Relaxed structures: SrCa3Si8

A uniaxial stress strained SrCa3Si8 along [010]. Positive strain is tensile. Indices refer to the conventional cell of the ordered crystal (C222). On the tetragonal axes of the simpler crystal in which Ca and Sr aren't told apart, [010] is of the type <001>. The atoms and the rest of the lattice relaxed, so that the only stress is the imposed one.

SrCa3Si8 (C222), -1.2% uniaxial strain along [010], relaxed in r2SCAN (VASP):
{"group": "C222", "cell": {"a": 6.139, "b": 13.396, "c": 6.149}, "sites": [["Ca", "2d", 0, 0, 0.5], ["Ca", "4k", 0.25, 0.25, 0.7506], ["Si", "4g", 0, 0.0864, 0], ["Si", "4h", 0, 0.4138, 0.5], ["Si", "8l", 0.2448, 0.1648, 0.2563], ["Sr", "2b", 0, 0.5, 0]]}

SrCa3Si8 (C222), -1.2% uniaxial strain along [010], relaxed in PBEsol (GPAW):
{"group": "C222", "cell": {"a": 6.083, "b": 13.369, "c": 6.093}, "sites": [["Ca", "2d", 0, 0, 0.5], ["Ca", "4k", 0.25, 0.25, 0.751], ["Si", "4g", 0, 0.0865, 0], ["Si", "4h", 0, 0.4137, 0.5], ["Si", "8l", 0.2444, 0.1646, 0.2564], ["Sr", "2b", 0, 0.5, 0]]}

SrCa3Si8 (C222), -2.4% uniaxial strain along [010], relaxed in r2SCAN (VASP):
{"group": "C222", "cell": {"a": 6.164, "b": 13.233, "c": 6.174}, "sites": [["Ca", "2d", 0, 0, 0.5], ["Ca", "4k", 0.25, 0.25, 0.7503], ["Si", "4g", 0, 0.0871, 0], ["Si", "4h", 0, 0.4131, 0.5], ["Si", "8l", 0.2445, 0.1641, 0.2567], ["Sr", "2b", 0, 0.5, 0]]}

SrCa3Si8 (C222), -2.4% uniaxial strain along [010], relaxed in PBEsol (GPAW):
{"group": "C222", "cell": {"a": 6.11, "b": 13.207, "c": 6.119}, "sites": [["Ca", "2d", 0, 0, 0.5], ["Ca", "4k", 0.25, 0.25, 0.7507], ["Si", "4g", 0, 0.0873, 0], ["Si", "4h", 0, 0.4129, 0.5], ["Si", "8l", 0.2438, 0.1639, 0.257], ["Sr", "2b", 0, 0.5, 0]]}

SrCa3Si8 (C222), -3.6% uniaxial strain along [010], relaxed in r2SCAN (VASP):
{"group": "C222", "cell": {"a": 6.187, "b": 13.071, "c": 6.197}, "sites": [["Ca", "2d", 0, 0, 0.5], ["Ca", "4k", 0.25, 0.25, 0.7501], ["Si", "4g", 0, 0.0878, 0], ["Si", "4h", 0, 0.4125, 0.5], ["Si", "8l", 0.2442, 0.1634, 0.257], ["Sr", "2b", 0, 0.5, 0]]}

SrCa3Si8 (C222), -3.6% uniaxial strain along [010], relaxed in PBEsol (GPAW):
{"group": "C222", "cell": {"a": 6.135, "b": 13.045, "c": 6.145}, "sites": [["Ca", "2d", 0, 0, 0.5], ["Ca", "4k", 0.25, 0.25, 0.7504], ["Si", "4g", 0, 0.088, 0], ["Si", "4h", 0, 0.4122, 0.5], ["Si", "8l", 0.2435, 0.1631, 0.2574], ["Sr", "2b", 0, 0.5, 0]]}

SrCa3Si8 (C222), -3.6% uniaxial strain along [010], other dimensions held, relaxed in r2SCAN (VASP):
{"group": "C222", "cell": {"a": 6.113, "b": 13.071, "c": 6.125}, "sites": [["Ca", "2d", 0, 0, 0.5], ["Ca", "4k", 0.25, 0.25, 0.7505], ["Si", "4g", 0, 0.0874, 0], ["Si", "4h", 0, 0.4128, 0.5], ["Si", "8l", 0.244, 0.1638, 0.257], ["Sr", "2b", 0, 0.5, 0]]}

SrCa3Si8 (C222), -3.6% uniaxial strain along [010], other dimensions held, relaxed in PBEsol (GPAW):
{"group": "C222", "cell": {"a": 6.058, "b": 13.045, "c": 6.069}, "sites": [["Ca", "2d", 0, 0, 0.5], ["Ca", "4k", 0.25, 0.25, 0.7508], ["Si", "4g", 0, 0.0876, 0], ["Si", "4h", 0, 0.4126, 0.5], ["Si", "8l", 0.2434, 0.1636, 0.2573], ["Sr", "2b", 0, 0.5, 0]]}
